Relaxed structures: TiV2MoO10

In TiV2MoO10, one O atom in 20 (next to 1 Ti) was replaced by N or Cl. All runs used one cell of 28 atoms, in which the atoms and the lattice relaxed.

TiV2MoO10 (P4), relaxed in PBE (VASP) (doubtful):
{"group": "P4", "cell": {"a": 6.698, "c": 4.345}, "sites": [["Mo", "1b", 0.5, 0.5, 0.8097], ["O", "1a", 0, 0, 0.8055], ["O", "1b", 0.5, 0.5, 0.2027], ["O", "4d", 0.0006, 0.2962, 0.2756], ["O", "4d", 0.2214, 0.5007, 0.7232], ["Ti", "1a", 0, 0, 0.1893], ["V", "2c", 0, 0.5, 0.4988]]}

N substituting for O (next to 1 Ti) in TiV2MoO10 (P4), 1 in 20, spin-polarized, relaxed in PBE (VASP):
{"group": "I4", "cell": {"a": 9.511, "c": 8.51}, "sites": [["Mo", "4b", 0, 0.5, 0.0954], ["N", "2a", 0, 0, 0.6131], ["O", "2a", 0, 0, 0.0969], ["O", "4b", 0, 0.5, 0.3943], ["O", "8c", 0.1388, 0.3607, 0.1373], ["O", "8c", 0.139, 0.3609, 0.6373], ["O", "8c", 0.1469, 0.8527, 0.364], ["O", "8c", 0.1493, 0.8504, 0.8642], ["Ti", "2a", 0, 0, 0.4002], ["Ti", "2a", 0, 0, 0.8987], ["V", "8c", 0.2493, 0.7507, 0.2502]]}

Cl substituting for O (next to 1 Ti) in TiV2MoO10 (P4), 1 in 20, spin-polarized, relaxed in PBE (VASP) (doubtful):
{"group": "I4", "cell": {"a": 9.39, "c": 9.063}, "sites": [["Cl", "2a", 0, 0, 0.5984], ["Mo", "4b", 0, 0.5, 0.0956], ["O", "2a", 0, 0, 0.118], ["O", "4b", 0, 0.5, 0.4082], ["O", "8c", 0.1386, 0.6426, 0.6427], ["O", "8c", 0.1387, 0.3575, 0.6427], ["O", "8c", 0.1448, 0.1448, 0.8723], ["O", "8c", 0.147, 0.1472, 0.3472], ["Ti", "2a", 0, 0, 0.33], ["Ti", "2a", 0, 0, 0.9207], ["V", "8c", 0.2436, 0.7564, 0.7514]]}
